Computed properties of BaSrLaNbO6 (Cm)

This crystal was built from Ba2LaNbO6 (C2/m) by replacing 50% of the Ba by Sr in an ordered pattern.

We optimised the atoms and lattice with plane-wave r2SCAN, keeping the symmetry. For comparison we relaxed it with the hybrid HSE06, PBEsol and the machine-learned potential MACE-MPA-0.

Computing times, on virtual CPUs of a shared AMD EPYC server
Method | k-points | One run
r2SCAN | 5×5×5 | 82 s on 1 CPU
PBEsol | 5×5×5 | 49 s on 1 CPU
r2SCAN+D3(BJ)-ATM | 5×5×5 | 64 s on 1 CPU
HSE06 | 3×3×3 | 76 s on 1 CPU
HISS | 3×3×3 | 89 s on 1 CPU
MACE-MPA-0 | n/a | under 1 s on 1 CPU
One run is the wall time to compute the 10-atom cell from scratch, at fixed geometry with those k-points, plus any analysis of its bands, orbitals and charges, which differs between methods. Semilocal runs correct the energies, forces and stresses of HSE06 and HISS for a coarse k-mesh, and a single run's time leaves them out.

A machine-learned potential finds that this structure, once disturbed, distorts and gains at least 6 meV per atom. The HSE06 k-mesh is coarse, which can put its gap about 0.05 eV off.

The crystal is monoclinic (Cm). Its primitive cell in POSCAR format:
BaSrLaNbO6
1.0
5.1781 -3.0194 0.0105
5.1781 3.0194 0.0105
-3.4778 0 5.0071
O Nb Sr Ba La
6 1 1 1 1
Direct
0.277 0.277 0.1718
0.7257 0.7257 0.8041
0.7928 0.3077 0.3376
0.2222 0.669 0.6808
0.669 0.2222 0.6808
0.3077 0.7928 0.3376
0.5006 0.5006 0.5002
0.2479 0.2479 0.7261
0.7544 0.7544 0.2613
0.0027 0.0027 0.9996

Ba has 5 O at 2.63 to 2.82 Å; Sr has 5 O at 2.56 to 2.59 Å; La has 6 O at 2.37 to 2.40 Å.

Method | Band gap (eV) | Formation energy (eV/atom) | Volume per atom (Å³) | Long-wavelength refractive index
r2SCAN | 3.75 | −3.283 | 15.68 | 2.10
HSE06 | 4.79 | −3.101 | 15.56 | n/a
PBEsol | 3.27 | −3.087 | 15.35 | 2.20
MACE-MPA-0 | n/a | −3.134 | 16.14 | n/a

In r2SCAN the gap is indirect; the valence edge is mainly O p.

At 0 K, r2SCAN finds a vibration that is very soft or unstable.